Relaxed structures: NaAgS

In NaAgS, every Ag atom was replaced by Li or Cu. Each began in the structure of NaAgS, and the atoms and the lattice relaxed within its symmetry.

NaAgS (F-43m), relaxed in HSE06 (VASP):
{"group": "F-43m", "cell": {"a": 6.301}, "sites": [["Ag", "4b", 0, 0, 0.5], ["Na", "4a", 0, 0, 0], ["S", "4c", 0.25, 0.25, 0.25]]}

NaAgS (F-43m), relaxed in PBEsol (VASP):
{"group": "F-43m", "cell": {"a": 6.204}, "sites": [["Ag", "4b", 0, 0, 0.5], ["Na", "4a", 0, 0, 0], ["S", "4c", 0.25, 0.25, 0.25]]}

NaAgS (F-43m), relaxed in PBEsol+D3(BJ) (Quantum ESPRESSO):
{"group": "F-43m", "cell": {"a": 6.103}, "sites": [["Ag", "4b", 0, 0, 0.5], ["Na", "4a", 0, 0, 0], ["S", "4c", 0.25, 0.25, 0.25]]}

NaAgS (F-43m), relaxed in rSCAN (GPAW):
{"group": "F-43m", "cell": {"a": 6.276}, "sites": [["Ag", "4b", 0, 0, 0.5], ["Na", "4a", 0, 0, 0], ["S", "4c", 0.25, 0.25, 0.25]]}

NaAgS (F-43m), relaxed in mBEEF (VASP):
{"group": "F-43m", "cell": {"a": 6.299}, "sites": [["Ag", "4b", 0, 0, 0.5], ["Na", "4a", 0, 0, 0], ["S", "4c", 0.25, 0.25, 0.25]]}

NaLiS (F-43m), relaxed in HSE06 (VASP):
{"group": "F-43m", "cell": {"a": 6.167}, "sites": [["Li", "4b", 0, 0, 0.5], ["Na", "4a", 0, 0, 0], ["S", "4c", 0.25, 0.25, 0.25]]}

NaLiS (F-43m), relaxed in PBEsol+D3(BJ) (Quantum ESPRESSO):
{"group": "F-43m", "cell": {"a": 6.042}, "sites": [["Li", "4b", 0, 0, 0.5], ["Na", "4a", 0, 0, 0], ["S", "4c", 0.25, 0.25, 0.25]]}

NaLiS (F-43m), relaxed in rSCAN (GPAW):
{"group": "F-43m", "cell": {"a": 6.18}, "sites": [["Li", "4b", 0, 0, 0.5], ["Na", "4a", 0, 0, 0], ["S", "4c", 0.25, 0.25, 0.25]]}

NaLiS (F-43m), relaxed in mBEEF (VASP):
{"group": "F-43m", "cell": {"a": 6.12}, "sites": [["Li", "4b", 0, 0, 0.5], ["Na", "4a", 0, 0, 0], ["S", "4c", 0.25, 0.25, 0.25]]}

NaCuS (F-43m), unstable to distortion according to a learned potential, relaxed in PBEsol (VASP):
{"group": "F-43m", "cell": {"a": 5.893}, "sites": [["Cu", "4b", 0, 0, 0.5], ["Na", "4a", 0, 0, 0], ["S", "4c", 0.25, 0.25, 0.25]]}

NaCuS (F-43m), unstable to distortion according to a learned potential, relaxed in r2SCAN (VASP):
{"group": "F-43m", "cell": {"a": 5.93}, "sites": [["Cu", "4b", 0, 0, 0.5], ["Na", "4a", 0, 0, 0], ["S", "4c", 0.25, 0.25, 0.25]]}

NaCuS (F-43m), unstable to distortion according to a learned potential, relaxed in PBEsol+D3(BJ) (Quantum ESPRESSO):
{"group": "F-43m", "cell": {"a": 5.783}, "sites": [["Cu", "4b", 0, 0, 0.5], ["Na", "4a", 0, 0, 0], ["S", "4c", 0.25, 0.25, 0.25]]}

NaCuS (F-43m), unstable to distortion according to a learned potential, relaxed in rSCAN (GPAW):
{"group": "F-43m", "cell": {"a": 5.941}, "sites": [["Cu", "4b", 0, 0, 0.5], ["Na", "4a", 0, 0, 0], ["S", "4c", 0.25, 0.25, 0.25]]}

NaCuS (F-43m), unstable to distortion according to a learned potential, relaxed in mBEEF (VASP):
{"group": "F-43m", "cell": {"a": 5.957}, "sites": [["Cu", "4b", 0, 0, 0.5], ["Na", "4a", 0, 0, 0], ["S", "4c", 0.25, 0.25, 0.25]]}
